In2GaAl3Sb6 (C2)

In2GaAl3Sb6 was derived from GaAlSb2 (P-4m2; itself made from GaSb by substitution) by replacing 66.7% of the Ga by In in an ordered pattern.

Structure relaxed by PBE in the program VASP. Also run on that structure: the hybrid HSE06@PBE (GPAW). Relaxed separately: the machine-learned potential PET-OMat-S+D3(BJ).

Computing times, on virtual CPUs of a shared server
Method | k-points | One run
PBE (VASP) | 4×4×3 | not given
r2SCAN (VASP) | 4×4×3 | not given
HSE06@PBE (GPAW) | 2×2×2 | 2.3 min on 4 CPUs
PET-OMat-S+D3(BJ) | n/a | under 1 s on 1 CPU
One run is the wall time to compute the 12-atom cell from scratch, at fixed geometry with those k-points, plus any analysis of its bands, orbitals and charges, which differs between methods.

data_In2GaAl3Sb6
_symmetry_space_group_name_H-M 'C2'
_symmetry_Int_Tables_number 5
_cell_length_a 14.206
_cell_length_b 6.352
_cell_length_c 8.999
_cell_angle_alpha 90
_cell_angle_beta 108.39
_cell_angle_gamma 90
loop_
_atom_site_label
_atom_site_fract_x
_atom_site_fract_y
_atom_site_fract_z
Al1 0 0.0006 0
Al2 0.1662 0.4988 0.3371
In1 0.3346 0.0009 0.1712
Ga1 0 0.9993 0.5
Sb1 0.1605 0.2537 0.0892
Sb2 0.1658 0.236 0.5742
Sb3 0.0066 0.7606 0.2547

Al has 4 Sb at 2.70 to 2.73 Å; In has 4 Sb at 2.84 to 2.85 Å; Ga has 4 Sb at 2.69 to 2.70 Å.

Band gap (eV): PBE gives 0.32, HSE06@PBE gives 0.92
Formation energy (eV/atom): PBE gives −0.141, PET-OMat-S+D3(BJ) gives −0.044
Volume per atom (Å³): PBE gives 32.11, PET-OMat-S+D3(BJ) gives 30.89
Bulk modulus (GPa): PET-OMat-S+D3(BJ) gives 47
Harmonic-mean electron mass (m_e): PBE gives 0.025
Harmonic-mean hole mass (m_e): PBE gives 0.06

In PBE the gap is direct in this ordered cell; the valence edge is mainly Sb p; the conduction edge is mainly Sb s and In s.

At 0 K, PET-OMat-S+D3(BJ) finds no imaginary vibration in a supercell of 24 atoms.